Relaxed structures: PtSnMoSe6

In PtSnMoSe6, every Se atom was replaced by S or Te. Each began in the structure of PtSnMoSe6, and the atoms and the lattice relaxed within its symmetry.

PtSnMoSe6 (P3m1), unstable to distortion according to a learned potential, relaxed in rev-vdW-DF2 (VASP):
{"group": "P3m1", "cell": {"a": 3.678, "c": 17.412}, "sites": [["Mo", "1a", 0, 0, 0.6763], ["Pt", "1a", 0, 0, 0.992], ["Se", "1b", "1/3", "2/3", 0.0698], ["Se", "1b", "1/3", "2/3", 0.4271], ["Se", "1b", "1/3", "2/3", 0.7634], ["Se", "1c", "2/3", "1/3", 0.2359], ["Se", "1c", "2/3", "1/3", 0.589], ["Se", "1c", "2/3", "1/3", 0.9148], ["Sn", "1a", 0, 0, 0.3317]]}

PtSnMoS6 (P3m1), unstable to distortion according to a learned potential, relaxed in r2SCAN+rVV10 (VASP):
{"group": "P3m1", "cell": {"a": 3.497, "c": 17.012}, "sites": [["Mo", "1a", 0, 0, 0.6755], ["Pt", "1a", 0, 0, 0.992], ["S", "1b", "1/3", "2/3", 0.0662], ["S", "1b", "1/3", "2/3", 0.4219], ["S", "1b", "1/3", "2/3", 0.7586], ["S", "1c", "2/3", "1/3", 0.243], ["S", "1c", "2/3", "1/3", 0.5922], ["S", "1c", "2/3", "1/3", 0.9182], ["Sn", "1a", 0, 0, 0.3325]]}

PtSnMoTe6 (P3m1), unstable to distortion according to a learned potential, relaxed in rev-vdW-DF2 (VASP):
{"group": "P3m1", "cell": {"a": 3.966, "c": 18.017}, "sites": [["Mo", "1a", 0, 0, 0.6778], ["Pt", "1a", 0, 0, 0.9969], ["Sn", "1a", 0, 0, 0.3264], ["Te", "1b", "1/3", "2/3", 0.0768], ["Te", "1b", "1/3", "2/3", 0.4299], ["Te", "1b", "1/3", "2/3", 0.7673], ["Te", "1c", "2/3", "1/3", 0.2175], ["Te", "1c", "2/3", "1/3", 0.5888], ["Te", "1c", "2/3", "1/3", 0.9188]]}

PtSnMoS6 (P3m1), held on the lattice of PtSnMoSe6, relaxed in r2SCAN+rVV10 (VASP):
{"group": "P3m1", "cell": {"a": 3.659, "c": 17.819}, "sites": [["Mo", "1a", 0, 0, 0.6793], ["Pt", "1a", 0, 0, 0.9853], ["S", "1b", "1/3", "2/3", 0.0517], ["S", "1b", "1/3", "2/3", 0.418], ["S", "1b", "1/3", "2/3", 0.7546], ["S", "1c", "2/3", "1/3", 0.2526], ["S", "1c", "2/3", "1/3", 0.6038], ["S", "1c", "2/3", "1/3", 0.9193], ["Sn", "1a", 0, 0, 0.3353]]}

PtSnMoS6 (P3m1), held on the lattice of PtSnMoSe6, relaxed in rev-vdW-DF2 (VASP):
{"group": "P3m1", "cell": {"a": 3.678, "c": 17.412}, "sites": [["Mo", "1a", 0, 0, 0.6797], ["Pt", "1a", 0, 0, 0.9861], ["S", "1b", "1/3", "2/3", 0.0541], ["S", "1b", "1/3", "2/3", 0.42], ["S", "1b", "1/3", "2/3", 0.7569], ["S", "1c", "2/3", "1/3", 0.2482], ["S", "1c", "2/3", "1/3", 0.6026], ["S", "1c", "2/3", "1/3", 0.9184], ["Sn", "1a", 0, 0, 0.3341]]}
